Relaxed structures: Nb3W3Mo2

One point defect at a time was put into Nb3W3Mo2: Nb-on-W antisite (next to 4 Mo, 2 Nb and 2 W); N interstitial. The perfect cell has 32 atoms. Its lattice was held, and the atoms relaxed.

Nb3W3Mo2 (Immm), relaxed in PBEsol:
{"group": "Immm", "cell": {"a": 4.496, "b": 4.511, "c": 12.743}, "sites": [["Mo", "4i", 0, 0, 0.2499], ["Nb", "2a", 0, 0, 0], ["Nb", "4j", 0, 0.5, 0.3732], ["W", "2c", 0, 0, 0.5], ["W", "4j", 0, 0.5, 0.1263]]}

Nb3W3Mo2 (Immm), relaxed in r2SCAN+D3(BJ)-ATM:
{"group": "Immm", "cell": {"a": 4.513, "b": 4.53, "c": 12.801}, "sites": [["Mo", "4i", 0, 0, 0.2499], ["Nb", "2a", 0, 0, 0], ["Nb", "4j", 0, 0.5, 0.3731], ["W", "2c", 0, 0, 0.5], ["W", "4j", 0, 0.5, 0.1264]]}

A neutral Nb-on-W antisite (next to 4 Mo, 2 Nb and 2 W) in Nb3W3Mo2 (Immm), 32-atom cell, relaxed in r2SCAN:
32
Lattice="4.5235 4.541 0 -4.5235 4.541 0 -4.5235 0 12.8327" pbc="T T T"
Nb 0 4.549 0.012
W -2.246 6.812 0.016
W 2.246 6.812 0.016
Nb 0 9.074 0.012
W 0 2.271 1.633
Nb -2.262 4.541 1.635
Nb 2.262 4.541 1.635
W 0 6.812 1.624
Mo -2.262 2.271 3.216
Mo -4.524 4.542 3.212
Mo 0 4.54 3.212
Mo -2.262 6.812 3.216
Nb 0 2.271 4.79
W -2.262 4.541 4.794
W 2.262 4.541 4.794
Nb 0 6.812 4.786
Nb -2.262 2.271 6.412
W -4.524 4.541 6.411
W 0 4.541 6.411
Nb -2.262 6.812 6.412
Nb -4.524 2.271 8.032
W -6.785 4.541 8.033
W -2.262 4.541 8.033
Nb -4.524 6.812 8.046
Mo -2.25 2.271 9.608
Mo 0 4.527 9.612
Mo -4.524 4.555 9.612
Mo -2.274 6.812 9.608
Nb -4.524 2.271 11.205
Nb -6.785 4.541 11.205
Nb -2.262 4.541 11.205
W -4.524 6.812 11.212

A neutral Nb-on-W antisite (next to 4 Mo, 2 Nb and 2 W) in Nb3W3Mo2 (Immm), 32-atom cell, relaxed in PBEsol:
32
Lattice="4.4962 4.5106 0 -4.4962 4.5106 0 -4.4962 0 12.7434" pbc="T T T"
Nb 0 4.517 0.01
W -2.235 6.766 0.014
W 2.235 6.766 0.014
Nb 0 9.015 0.01
W 0 2.255 1.62
Nb -2.248 4.511 1.622
Nb 2.248 4.511 1.622
W 0 6.766 1.61
Mo -2.248 2.255 3.192
Mo -4.496 4.511 3.19
Mo 0 4.51 3.19
Mo -2.248 6.766 3.192
Nb 0 2.255 4.758
W -2.248 4.511 4.763
W 2.248 4.511 4.763
Nb 0 6.766 4.754
Nb -2.248 2.255 6.368
W -4.496 4.51 6.367
W 0 4.511 6.367
Nb -2.248 6.766 6.368
Nb -4.496 2.255 7.976
W -6.744 4.511 7.976
W -2.248 4.511 7.976
Nb -4.496 6.766 7.988
Mo -2.238 2.255 9.544
Mo -4.496 4.523 9.545
Mo 0 4.499 9.545
Mo -2.258 6.766 9.544
Nb -4.496 2.255 11.13
Nb -6.744 4.511 11.128
Nb -2.248 4.511 11.128
W -4.496 6.766 11.135

A neutral Nb-on-W antisite (next to 4 Mo, 2 Nb and 2 W) in Nb3W3Mo2 (Immm), 32-atom cell, relaxed in r2SCAN+D3(BJ)-ATM:
32
Lattice="4.5131 4.5302 0 -4.5131 4.5302 0 -4.5131 0 12.801" pbc="T T T"
Nb 0 4.538 0.011
W -2.242 6.795 0.016
W 2.242 6.795 0.016
Nb 0 9.053 0.011
W 0 2.265 1.629
Nb -2.257 4.53 1.63
Nb 2.257 4.53 1.63
W 0 6.795 1.619
Mo -2.256 2.265 3.208
Mo -4.513 4.531 3.204
Mo 0 4.529 3.204
Mo -2.257 6.795 3.208
Nb 0 2.265 4.779
W -2.257 4.53 4.783
W 2.257 4.53 4.783
Nb 0 6.795 4.775
Nb -2.257 2.265 6.396
W -4.513 4.53 6.395
W 0 4.531 6.395
Nb -2.256 6.795 6.396
Nb -4.513 2.265 8.013
W -6.77 4.53 8.013
W -2.257 4.53 8.013
Nb -4.513 6.795 8.026
Mo -2.245 2.265 9.585
Mo -4.513 4.544 9.588
Mo 0 4.517 9.588
Mo -2.268 6.795 9.585
Nb -4.513 2.265 11.178
Nb -6.77 4.53 11.177
Nb -2.257 4.53 11.177
W -4.513 6.795 11.185

A neutral N interstitial in Nb3W3Mo2 (Immm), 32-atom cell, relaxed in r2SCAN:
{"group": "Fmmm", "cell": {"a": 9.047, "b": 9.082, "c": 25.665}, "sites": [["Mo", "16m", 0, 0.2461, 0.1266], ["Mo", "16n", 0.246, 0, 0.1265], ["N", "4b", 0, 0, 0.5], ["Nb", "8c", 0, 0.25, 0.25], ["Nb", "8g", 0.2444, 0, 0.5], ["Nb", "8i", 0, 0, 0.0634], ["Nb", "8i", 0, 0, 0.4244], ["Nb", "16j", 0.25, 0.25, 0.1875], ["W", "8d", 0.25, 0, 0.25], ["W", "8h", 0, 0.2486, 0.5], ["W", "8i", 0, 0, 0.1874], ["W", "8i", 0, 0, 0.3104], ["W", "16j", 0.25, 0.25, 0.0649]]}

A neutral N interstitial in Nb3W3Mo2 (Immm), 32-atom cell, relaxed in PBEsol:
{"group": "Fmmm", "cell": {"a": 8.992, "b": 9.021, "c": 25.487}, "sites": [["Mo", "16m", 0, 0.2459, 0.1266], ["Mo", "16n", 0.2457, 0, 0.1266], ["N", "4b", 0, 0, 0.5], ["Nb", "8c", 0, 0.25, 0.25], ["Nb", "8g", 0.2445, 0, 0.5], ["Nb", "8i", 0, 0, 0.0634], ["Nb", "8i", 0, 0, 0.4242], ["Nb", "16j", 0.25, 0.25, 0.1875], ["W", "8d", 0.25, 0, 0.25], ["W", "8h", 0, 0.248, 0.5], ["W", "8i", 0, 0, 0.1875], ["W", "8i", 0, 0, 0.3103], ["W", "16j", 0.25, 0.25, 0.0649]]}

A neutral N interstitial in Nb3W3Mo2 (Immm), 32-atom cell, relaxed in r2SCAN+D3(BJ)-ATM:
{"group": "Fmmm", "cell": {"a": 9.026, "b": 9.06, "c": 25.602}, "sites": [["Mo", "16m", 0, 0.2461, 0.1266], ["Mo", "16n", 0.246, 0, 0.1265], ["N", "4b", 0, 0, 0.5], ["Nb", "8c", 0, 0.25, 0.25], ["Nb", "8g", 0.2446, 0, 0.5], ["Nb", "8i", 0, 0, 0.0634], ["Nb", "8i", 0, 0, 0.4244], ["Nb", "16j", 0.25, 0.25, 0.1875], ["W", "8d", 0.25, 0, 0.25], ["W", "8h", 0, 0.2485, 0.5], ["W", "8i", 0, 0, 0.1874], ["W", "8i", 0, 0, 0.3103], ["W", "16j", 0.25, 0.25, 0.0649]]}
